Relaxed structures: YMn2Ga2C

A uniaxial stress strained YMn2Ga2C along [100]. Positive strain is tensile. Indices refer to the conventional cell of the ordered crystal (P4/mmm). The atoms and the rest of the lattice relaxed, so that the only stress is the imposed one.

YMn2Ga2C (P4/mmm), spin-polarized, relaxed in HSE06:
{"group": "P4/mmm", "cell": {"a": 4.064, "c": 5.596}, "sites": [["C", "1b", 0, 0, 0.5], ["Ga", "2h", 0.5, 0.5, 0.2164], ["Mn", "2e", 0, 0.5, 0.5], ["Y", "1a", 0, 0, 0]]}

YMn2Ga2C (P4/mmm), spin-polarized, relaxed in HISS:
{"group": "P4/mmm", "cell": {"a": 4.079, "c": 5.636}, "sites": [["C", "1b", 0, 0, 0.5], ["Ga", "2h", 0.5, 0.5, 0.2113], ["Mn", "2e", 0, 0.5, 0.5], ["Y", "1a", 0, 0, 0]]}

YMn2Ga2C (P4/mmm), -1% uniaxial strain along [100], spin-polarized, relaxed in r2SCAN:
{"group": "Pmmm", "cell": {"a": 3.984, "b": 4.033, "c": 5.557}, "sites": [["C", "1c", 0, 0, 0.5], ["Ga", "2t", 0.5, 0.5, 0.2193], ["Mn", "1d", 0.5, 0, 0.5], ["Mn", "1g", 0, 0.5, 0.5], ["Y", "1a", 0, 0, 0]]}

YMn2Ga2C (P4/mmm), -1% uniaxial strain along [100], spin-polarized, relaxed in PBEsol:
{"group": "Pmmm", "cell": {"a": 3.818, "b": 3.865, "c": 5.488}, "sites": [["C", "1c", 0, 0, 0.5], ["Ga", "2t", 0.5, 0.5, 0.2244], ["Mn", "1d", 0.5, 0, 0.5], ["Mn", "1g", 0, 0.5, 0.5], ["Y", "1a", 0, 0, 0]]}

YMn2Ga2C (P4/mmm), -1% uniaxial strain along [100], spin-polarized, relaxed in HSE06:
{"group": "Pmmm", "cell": {"a": 4.023, "b": 4.07, "c": 5.613}, "sites": [["C", "1c", 0, 0, 0.5], ["Ga", "2t", 0.5, 0.5, 0.2161], ["Mn", "1d", 0.5, 0, 0.5], ["Mn", "1g", 0, 0.5, 0.5], ["Y", "1a", 0, 0, 0]]}

YMn2Ga2C (P4/mmm), -1% uniaxial strain along [100], spin-polarized, relaxed in HISS:
{"group": "Pmmm", "cell": {"a": 4.038, "b": 4.089, "c": 5.65}, "sites": [["C", "1c", 0, 0, 0.5], ["Ga", "2t", 0.5, 0.5, 0.2111], ["Mn", "1d", 0.5, 0, 0.5], ["Mn", "1g", 0, 0.5, 0.5], ["Y", "1a", 0, 0, 0]]}

YMn2Ga2C (P4/mmm), -2% uniaxial strain along [100], spin-polarized, relaxed in r2SCAN:
{"group": "Pmmm", "cell": {"a": 3.943, "b": 4.043, "c": 5.574}, "sites": [["C", "1c", 0, 0, 0.5], ["Ga", "2t", 0.5, 0.5, 0.2187], ["Mn", "1d", 0.5, 0, 0.5], ["Mn", "1g", 0, 0.5, 0.5], ["Y", "1a", 0, 0, 0]]}

YMn2Ga2C (P4/mmm), -2% uniaxial strain along [100], spin-polarized, relaxed in PBEsol:
{"group": "Pmmm", "cell": {"a": 3.78, "b": 3.873, "c": 5.507}, "sites": [["C", "1c", 0, 0, 0.5], ["Ga", "2t", 0.5, 0.5, 0.2239], ["Mn", "1d", 0.5, 0, 0.5], ["Mn", "1g", 0, 0.5, 0.5], ["Y", "1a", 0, 0, 0]]}

YMn2Ga2C (P4/mmm), -2% uniaxial strain along [100], spin-polarized, relaxed in HSE06:
{"group": "Pmmm", "cell": {"a": 3.983, "b": 4.079, "c": 5.629}, "sites": [["C", "1c", 0, 0, 0.5], ["Ga", "2t", 0.5, 0.5, 0.2157], ["Mn", "1d", 0.5, 0, 0.5], ["Mn", "1g", 0, 0.5, 0.5], ["Y", "1a", 0, 0, 0]]}

YMn2Ga2C (P4/mmm), -2% uniaxial strain along [100], spin-polarized, relaxed in HISS:
{"group": "Pmmm", "cell": {"a": 3.997, "b": 4.1, "c": 5.666}, "sites": [["C", "1c", 0, 0, 0.5], ["Ga", "2t", 0.5, 0.5, 0.2108], ["Mn", "1d", 0.5, 0, 0.5], ["Mn", "1g", 0, 0.5, 0.5], ["Y", "1a", 0, 0, 0]]}

YMn2Ga2C (P4/mmm), -3% uniaxial strain along [100], spin-polarized, relaxed in r2SCAN:
{"group": "Pmmm", "cell": {"a": 3.903, "b": 4.053, "c": 5.592}, "sites": [["C", "1c", 0, 0, 0.5], ["Ga", "2t", 0.5, 0.5, 0.2182], ["Mn", "1d", 0.5, 0, 0.5], ["Mn", "1g", 0, 0.5, 0.5], ["Y", "1a", 0, 0, 0]]}

YMn2Ga2C (P4/mmm), -3% uniaxial strain along [100], spin-polarized, relaxed in PBEsol:
{"group": "Pmmm", "cell": {"a": 3.741, "b": 3.882, "c": 5.527}, "sites": [["C", "1c", 0, 0, 0.5], ["Ga", "2t", 0.5, 0.5, 0.2233], ["Mn", "1d", 0.5, 0, 0.5], ["Mn", "1g", 0, 0.5, 0.5], ["Y", "1a", 0, 0, 0]]}

YMn2Ga2C (P4/mmm), -3% uniaxial strain along [100], spin-polarized, relaxed in HSE06:
{"group": "Pmmm", "cell": {"a": 3.942, "b": 4.089, "c": 5.645}, "sites": [["C", "1c", 0, 0, 0.5], ["Ga", "2t", 0.5, 0.5, 0.2152], ["Mn", "1d", 0.5, 0, 0.5], ["Mn", "1g", 0, 0.5, 0.5], ["Y", "1a", 0, 0, 0]]}

YMn2Ga2C (P4/mmm), -3% uniaxial strain along [100], spin-polarized, relaxed in HISS:
{"group": "Pmmm", "cell": {"a": 3.957, "b": 4.112, "c": 5.682}, "sites": [["C", "1c", 0, 0, 0.5], ["Ga", "2t", 0.5, 0.5, 0.2106], ["Mn", "1d", 0.5, 0, 0.5], ["Mn", "1g", 0, 0.5, 0.5], ["Y", "1a", 0, 0, 0]]}

YMn2Ga2C (P4/mmm), -3% uniaxial strain along [100], other dimensions held, spin-polarized, relaxed in r2SCAN:
{"group": "Pmmm", "cell": {"a": 3.903, "b": 4.024, "c": 5.541}, "sites": [["C", "1c", 0, 0, 0.5], ["Ga", "2t", 0.5, 0.5, 0.2184], ["Mn", "1d", 0.5, 0, 0.5], ["Mn", "1g", 0, 0.5, 0.5], ["Y", "1a", 0, 0, 0]]}

YMn2Ga2C (P4/mmm), -3% uniaxial strain along [100], other dimensions held, spin-polarized, relaxed in PBEsol:
{"group": "Pmmm", "cell": {"a": 3.741, "b": 3.857, "c": 5.47}, "sites": [["C", "1c", 0, 0, 0.5], ["Ga", "2t", 0.5, 0.5, 0.2233], ["Mn", "1d", 0.5, 0, 0.5], ["Mn", "1g", 0, 0.5, 0.5], ["Y", "1a", 0, 0, 0]]}

YMn2Ga2C (P4/mmm), -3% uniaxial strain along [100], other dimensions held, spin-polarized, relaxed in HSE06:
{"group": "Pmmm", "cell": {"a": 3.942, "b": 4.064, "c": 5.596}, "sites": [["C", "1c", 0, 0, 0.5], ["Ga", "2t", 0.5, 0.5, 0.2158], ["Mn", "1d", 0.5, 0, 0.5], ["Mn", "1g", 0, 0.5, 0.5], ["Y", "1a", 0, 0, 0]]}

YMn2Ga2C (P4/mmm), -3% uniaxial strain along [100], other dimensions held, spin-polarized, relaxed in HISS:
{"group": "Pmmm", "cell": {"a": 3.957, "b": 4.079, "c": 5.637}, "sites": [["C", "1c", 0, 0, 0.5], ["Ga", "2t", 0.5, 0.5, 0.2113], ["Mn", "1d", 0.5, 0, 0.5], ["Mn", "1g", 0, 0.5, 0.5], ["Y", "1a", 0, 0, 0]]}
